Orthorhombic Nb2H from first principles

Nb2H was built from Ta2H (C222) by replacing Ta by Nb.

The geometry is from r2SCAN (our DFT code, 500 eV cutoff) under symmetry constraints. Values from the hybrid HSE06 (our DFT code) follow a separate relaxation.

Computing times, on virtual CPUs of a shared AMD EPYC server
Method | k-points | One run
r2SCAN (our DFT code) | 14×14×8 | 62 s on 1 CPU
SCAN (VASP) | 14×14×8 | not given
HSE06 (our DFT code) | 11×11×7 | 59 s on 2 CPUs
PBEsol+DMFT (w2dynamics) | 18×18×12 | not given
One run is the wall time to compute the 3-atom cell from scratch, at fixed geometry with those k-points, plus any analysis of its bands, orbitals and charges, which differs between methods. DMFT's k-points and times are for primitive cells, which can have fewer atoms, and one run covers its bands and all the iterations of its loop.

The plasma energy is the unscreened one, from the bands' slopes on the Fermi surface, which was sampled on a fine grid of its own, and not on the k-mesh. It is not the plasmon's energy, which is shifted by transitions between bands. Among metals that have been measured, Drude fits to optical data mostly come within 10% of such values for simple and noble metals. They are up to about 40% lower for transition metals and their compounds, and lower still for strongly correlated ones. The mean over directions is a root mean square. The resistivity is only the part that phonons cause in a perfect, ordered crystal, by the Boltzmann equation with harmonic phonons and no thermal expansion. In tests, half of 74 compounds measured 1.1 to 2 times r2SCAN's value, or 1.2 to 2.1 times PBEsol's, in part from their defects. A quarter measured more, carbides often several times as much, and a few about a third less than was computed. The mean over directions is the inverse of the mean conductivity, and is near a polycrystal's value. HSE06 tends to make a metal's bands too wide and its moments too large, so a GGA is often nearer to measurement.

The crystal is orthorhombic (C222). Its primitive cell in extended XYZ format, in Å:
3
Lattice="1.6981 -2.4103 0 1.6981 2.4103 0 0 0 4.7836" pbc="T T T"
H 0 0 0
Nb 0.849 1.205 1.266
Nb 0.849 -1.205 3.518

Method | Formation energy (eV/atom) | Volume per atom (Å³) | Resistivity from phonons at 300 K (mean over directions), in μΩ cm | Drude plasma energy (mean over directions), in eV
r2SCAN | −0.194 | 13.05 | 14.1 | 6.00
HSE06 | −0.240 | 12.88 | n/a | n/a

It has no band gap in r2SCAN, and the states at the Fermi level are mainly Nb d. It has none in HSE06 either. Dynamical mean-field theory (PBEsol+DMFT in w2dynamics; U = 3 eV and J = 0.48 eV on Nb d) describes the paramagnet at 600 K. Such results depend on U and J. The paramagnet is a Fermi liquid. It has a mass enhancement of 1.1 and no large unscreened d moment.

At 0 K, r2SCAN finds no imaginary vibration in a supercell of 225 atoms, though the machine-learned potential PET-OMAD-S finds it unstable, with imaginary vibration at the zone centre (down to 52i cm⁻¹).